Crystal record: SnGe2S3 (P-3m1)

This crystal was derived from SnGe2Te3 (P-3m1; itself made from GeTe by substitution) by replacing Te by S.

Method
We optimised the atoms and lattice with plane-wave PBEsol in our DFT code, keeping the symmetry. For comparison we relaxed it with the machine-learned potential SevenNet-l3i5 and PBE (GPAW).

Computing times, on virtual CPUs of a shared Intel Xeon (Granite Rapids) server
Method | k-points | One run
PBEsol (our DFT code) | 8×8×3 | 16 s on 1 CPU
PBE (GPAW) | 8×8×3 | not given
rSCAN (VASP) | 8×8×3 | not given
SevenNet-l3i5 | n/a | under 1 s on 1 CPU
One run is the wall time to compute the 6-atom cell from scratch, at fixed geometry with those k-points, plus any analysis of its bands, orbitals and charges, which differs between methods.

A machine-learned potential finds that this structure, once disturbed, distorts and gains at least 53 meV per atom. The formation energy's elemental references include the S8 molecule.

Structure
data_SnGe2S3
_symmetry_space_group_name_H-M 'P-3m1'
_symmetry_Int_Tables_number 164
_cell_length_a 3.863
_cell_length_b 3.863
_cell_length_c 9.523
_cell_angle_alpha 90
_cell_angle_beta 90
_cell_angle_gamma 120
loop_
_atom_site_label
_atom_site_fract_x
_atom_site_fract_y
_atom_site_fract_z
Ge1 0.6667 0.3333 0.1573
Sn1 0 0 0.5
S1 0.3333 0.6667 0.3153
S2 0 0 0

Sn has 6 S at 2.84 Å; Ge has 6 S at 2.69 Å.

Properties
Property | PBEsol | SevenNet-l3i5 | PBE
Formation energy (eV/atom) | −0.336 | −0.263 | n/a
Volume per atom (Å³) | 20.51 | 21.80 | 21.55
Bulk modulus (GPa) | 68 | 59 | n/a
Shear modulus (GPa) | 45 | 29 | n/a
Debye temperature from elasticity (K) | 366 | 299 | n/a
Highest TO phonon at Γ (cm⁻¹) | 248 | 256 | n/a

It has no band gap in PBEsol.

Stability
The polar vibrations of monochalcogenides of Ge, Sn or Pb are sensitive to the pseudopotential, the basis and, with a narrow gap or none, the k-mesh. Under one functional, two programs can differ on them by tens of cm⁻¹, and even on whether the cell is stable, so a difference between methods needn't come from the functional. At 0 K, PBEsol finds it unstable, with imaginary vibration at the zone centre (down to 74i cm⁻¹).